Relaxed structures from a DFT study of Gd on Nb's site in Nb2O5 (C2/c)

They can include metastable forms and reference structures, such as a clean host or a free molecule. Learned potentials proposed many of the starting structures, and made any amorphous part.

A periodic cell (GdNb19O50, charge -2), relaxed in DD-RSH-CAM:
70
Lattice="6.3972 -7.3394 0.0298 -7.8231 -2.4465 5.3619 -4.9713 -7.3394 -5.4214" pbc="T T T"
Nb -0.791 -13.495 -4.071
O -5.645 -7.012 -4.07
Nb -3.529 -11.039 -4.035
Gd -3.619 -6.215 -4.048
O -1.808 -15.018 -3.353
O -1.708 -10.118 -3.419
O -4.186 -9.479 -2.829
O 2.074 -11.827 -2.748
O -0.743 -12.479 -2.582
O -7.14 -10.017 -2.639
O -0.788 -7.583 -2.624
O -3.205 -11.842 -2.06
O 3.17 -9.417 -1.996
O -3.23 -7.035 -1.865
Nb -4.319 -13.484 -1.375
O -6.079 -12.712 -1.449
Nb -1.472 -11.021 -1.395
Nb -7.834 -8.514 -1.398
Nb 2.118 -10.912 -1.285
O 0.326 -10.318 -1.311
Nb -4.231 -8.556 -1.307
O -6.027 -7.933 -1.338
Nb -1.459 -6.075 -1.345
Nb 2.152 -6.089 -1.346
O 0.358 -5.5 -1.33
O -8.793 -11.972 -0.787
O -2.394 -14.337 -0.687
O -2.436 -9.453 -0.669
O 3.92 -7.013 -0.694
O -2.445 -4.56 -0.68
O -4.937 -14.874 -0.465
O -4.901 -10.054 -0.104
O 1.478 -7.637 -0.141
O -4.923 -5.132 -0.113
O 1.473 -2.74 -0.107
O -7.826 -9.53 0.049
O -7.827 -14.457 0.071
O -1.455 -11.948 0.104
O -1.439 -7.072 0.126
O -1.487 -2.202 0.072
O -10.185 -10.323 0.492
O 2.383 -5.216 0.649
O -3.951 -12.563 0.67
O -3.95 -7.669 0.7
O -3.946 -2.752 0.714
O -6.722 -11.66 1.282
Nb -8.562 -11.046 1.28
Nb -2.151 -8.605 1.308
O -6.744 -6.736 1.323
Nb -8.556 -6.127 1.306
Nb -4.954 -6.136 1.346
O -0.365 -4.268 1.345
Nb -2.177 -3.693 1.336
Nb -4.953 -11.062 1.362
O -0.359 -9.201 1.386
Nb 1.435 -8.54 1.386
O -3.143 -10.097 2.017
O -3.144 -5.222 1.988
O -9.441 -7.588 2.058
O -5.656 -9.531 2.547
O 0.766 -6.985 2.458
O -5.606 -4.671 2.574
O -2.175 -7.597 2.774
O -8.557 -5.077 2.75
O -4.662 -7.036 3.352
O -4.666 -2.124 3.366
Nb -2.855 -10.962 4.03
Nb -2.832 -6.116 4.011
Nb -5.63 -3.652 4.053
O -7.433 -3.025 4.071

A periodic cell (GdNb19O50, charge -1, net moment 1 μB), relaxed in DD-RSH-CAM:
70
Lattice="6.3972 -7.3394 0.0298 -7.8231 -2.4465 5.3619 -4.9713 -7.3394 -5.4214" pbc="T T T"
Nb -0.81 -13.492 -4.063
Nb -3.519 -10.997 -4.069
O -5.656 -7.001 -4.067
Gd -3.624 -6.297 -3.95
O -1.709 -10.112 -3.416
O -1.822 -15.008 -3.345
O 2.072 -11.827 -2.766
O -4.178 -9.441 -2.846
O -0.765 -12.464 -2.577
O -7.159 -10.018 -2.619
O -0.809 -7.572 -2.634
O -3.226 -11.814 -2.062
O 3.182 -9.424 -1.999
O -3.244 -7.032 -1.829
Nb -4.201 -13.355 -1.468
O -6.018 -12.836 -1.373
Nb -1.401 -10.979 -1.385
Nb -7.827 -8.53 -1.415
Nb 2.164 -10.938 -1.287
O 0.361 -10.301 -1.287
Nb -4.235 -8.574 -1.29
O -6.043 -7.923 -1.337
Nb -1.438 -6.08 -1.333
Nb 2.158 -6.092 -1.343
O 0.362 -5.491 -1.323
O -8.779 -11.973 -0.79
O -2.542 -14.378 -0.697
O -2.43 -9.457 -0.672
O 3.917 -7.008 -0.684
O -2.435 -4.553 -0.672
O -4.945 -14.923 -0.457
O -4.907 -10.063 -0.112
O 1.479 -7.624 -0.135
O -4.911 -5.14 -0.121
O 1.459 -2.733 -0.147
O -7.83 -9.52 0.045
O -7.82 -14.465 0.083
O -1.47 -11.975 0.065
O -1.431 -7.07 0.137
O -1.481 -2.198 0.079
O -10.19 -10.314 0.471
O -3.953 -12.561 0.672
O -3.952 -7.676 0.708
O 2.385 -5.191 0.658
O -3.942 -2.75 0.711
O -6.726 -11.656 1.288
Nb -8.562 -11.035 1.271
Nb -2.155 -8.605 1.32
O -6.757 -6.732 1.295
Nb -8.58 -6.125 1.321
Nb -4.968 -6.136 1.342
Nb -2.168 -3.698 1.341
Nb -4.954 -11.068 1.368
O -0.356 -9.2 1.381
Nb 1.44 -8.565 1.366
O -0.356 -4.257 1.381
O -3.147 -10.099 2.019
O -3.117 -5.222 1.988
O -9.462 -7.587 2.067
O -5.658 -9.53 2.55
O 0.762 -6.957 2.458
O -5.597 -4.67 2.559
O -2.166 -7.609 2.792
O -8.551 -5.078 2.755
O -4.685 -2.111 3.347
O -4.649 -7.034 3.356
Nb -2.852 -10.956 4.039
Nb -2.851 -6.141 4.022
Nb -5.637 -3.636 4.029
O -7.434 -3.015 4.062
